Computed properties of Cs2Na2MgZnO4 (C2)

This crystal was modelled from KNaZnO2 (C2/c) by replacing K by Cs, then replacing 50% of the Zn by Mg in an ordered pattern.

How was it computed?
r2SCAN: meta-GGA DFT (our DFT code), gave the structure
HSE06: hybrid DFT (our DFT code), at the r2SCAN geometry
PBEsol: plane-wave DFT (our DFT code), relaxed for itself

Computing times, on virtual CPUs of a shared AMD EPYC server
Method | k-points | One run
r2SCAN (our DFT code) | 5×5×5 | 66 s on 1 CPU
PBEsol (our DFT code) | 5×5×5 | 35 s on 1 CPU
r2SCAN-L (VASP) | 5×5×5 | not given
r2SCAN+D3(BJ)-ATM (our DFT code) | 5×5×5 | 30 s on 1 CPU
HSE06 (our DFT code) | 3×3×3 | 43 s on 1 CPU
DD-RSH-CAM (our DFT code) | 3×3×3 | 52 s on 1 CPU
One run is the wall time to compute the 10-atom cell from scratch, at fixed geometry with those k-points, plus any analysis of its bands, orbitals and charges, which differs between methods. One run of DD-RSH-CAM (our DFT code) leaves out the run for its permittivity.

Where are the atoms?
The crystal is monoclinic (C2). Its primitive cell in POSCAR format:
Cs2Na2MgZnO4
1.0
3.2671 -5.2086 0.1416
3.2671 5.2086 0.1416
-2.8937 0 4.7523
O Na Cs Mg Zn
4 2 2 1 1
Direct
0.7721 0.5618 0.0901
0.2289 0.4381 0.9159
0.4382 0.2279 0.4099
0.5619 0.7711 0.5841
0.2347 0.7653 0.25
0.7616 0.2384 0.75
0.877 0.123 0.25
0.1268 0.8732 0.75
0.5079 0.4921 0.25
0.4908 0.5092 0.75

Mg has 4 O at 1.99 to 2.01 Å; Zn has 4 O at 2.00 to 2.05 Å.

What is known of its stability?
At 0 K, r2SCAN finds no imaginary vibration at the zone centre.

What does the calculation predict?
Property | r2SCAN | HSE06 | PBEsol
Band gap (eV) | 3.32 | 4.20 | 2.64
Formation energy (eV/atom) | −1.709 | n/a | −1.572
Volume per atom (Å³) | 16.60 | n/a | 16.47
Mean static permittivity | 10.6 | n/a | 12.6
Bulk modulus (GPa) | n/a | n/a | 54
Harmonic-mean electron mass (m_e) | 0.344 | n/a | 0.317

In r2SCAN the gap is direct; the valence edge is mainly O p. The hybrid DD-RSH-CAM in our DFT code disagrees on the band gap, giving 5.96 eV.